Relaxed structures: Y2ScAlN4

One point defect at a time was put into Y2ScAlN4: Al vacancy; Y vacancy (site 1 of 2); Al-on-Y antisite (site 1 of 2). The perfect cell has 32 atoms. Its lattice was held, and the atoms relaxed.

Y2ScAlN4 (P2/m), relaxed in PBE (Quantum ESPRESSO):
{"group": "P2/m", "cell": {"a": 5.678, "b": 3.267, "c": 5.721, "beta": 110.46}, "sites": [["Al", "1a", 0, 0, 0], ["N", "2m", 0.2348, 0, 0.7436], ["N", "2n", 0.2224, 0.5, 0.2322], ["Sc", "1f", 0, 0.5, 0.5], ["Y", "1e", 0.5, 0.5, 0], ["Y", "1g", 0.5, 0, 0.5]]}

A neutral Al vacancy in Y2ScAlN4 (P2/m), 32-atom cell, spin-polarized, relaxed in PBE (Quantum ESPRESSO):
{"group": "C2/m", "cell": {"a": 11.443, "b": 6.535, "c": 10.783, "beta": 99.34}, "sites": [["Al", "2b", 0, 0.5, 0], ["Al", "4i", 0.2435, 0.5, 0.4894], ["N", "4i", 0.0563, 0, 0.3778], ["N", "4i", 0.0699, 0.5, 0.3876], ["N", "4i", 0.186, 0.5, 0.116], ["N", "4i", 0.2008, 0, 0.1264], ["N", "8j", 0.0659, 0.2748, 0.8813], ["N", "8j", 0.191, 0.2431, 0.6095], ["Sc", "4e", 0.25, 0.25, 0], ["Sc", "4h", 0, 0.2409, 0.5], ["Y", "4i", 0.1253, 0.5, 0.7372], ["Y", "4i", 0.1253, 0, 0.7589], ["Y", "8j", 0.1219, 0.2476, 0.2434]]}

A neutral Y vacancy (site 1 of 2) in Y2ScAlN4 (P2/m), 32-atom cell, spin-polarized, relaxed in PBE (Quantum ESPRESSO):
{"group": "C2/m", "cell": {"a": 11.443, "b": 6.535, "c": 10.783, "beta": 99.34}, "sites": [["Al", "8j", 0.1074, 0.2297, 0.7359], ["N", "4i", 0.0615, 0.5, 0.8638], ["N", "4i", 0.0631, 0, 0.8573], ["N", "4i", 0.1852, 0.5, 0.6339], ["N", "4i", 0.1875, 0, 0.6479], ["N", "8j", 0.0613, 0.2584, 0.3578], ["N", "8j", 0.1834, 0.2502, 0.1274], ["Sc", "4i", 0.1252, 0, 0.256], ["Sc", "4i", 0.1259, 0.5, 0.2466], ["Y", "2d", 0, 0.5, 0.5], ["Y", "4f", 0.25, 0.25, 0.5], ["Y", "4g", 0, 0.2482, 0], ["Y", "4i", 0.2477, 0.5, 0.9948]]}

A neutral Al-on-Y antisite (site 1 of 2) in Y2ScAlN4 (P2/m), 32-atom cell, relaxed in PBE (Quantum ESPRESSO):
{"group": "C2/m", "cell": {"a": 11.443, "b": 6.535, "c": 10.783, "beta": 99.34}, "sites": [["Al", "2c", 0, 0, 0.5], ["Al", "8j", 0.1108, 0.2356, 0.7398], ["N", "4i", 0.0595, 0.5, 0.8571], ["N", "4i", 0.064, 0, 0.8598], ["N", "4i", 0.1692, 0, 0.6302], ["N", "4i", 0.1856, 0.5, 0.6341], ["N", "8j", 0.0566, 0.2366, 0.3723], ["N", "8j", 0.1844, 0.2545, 0.1323], ["Sc", "4i", 0.1244, 0.5, 0.2466], ["Sc", "4i", 0.1271, 0, 0.2538], ["Y", "2d", 0, 0.5, 0.5], ["Y", "4f", 0.25, 0.25, 0.5], ["Y", "4g", 0, 0.2483, 0], ["Y", "4i", 0.2477, 0.5, 0.9951]]}
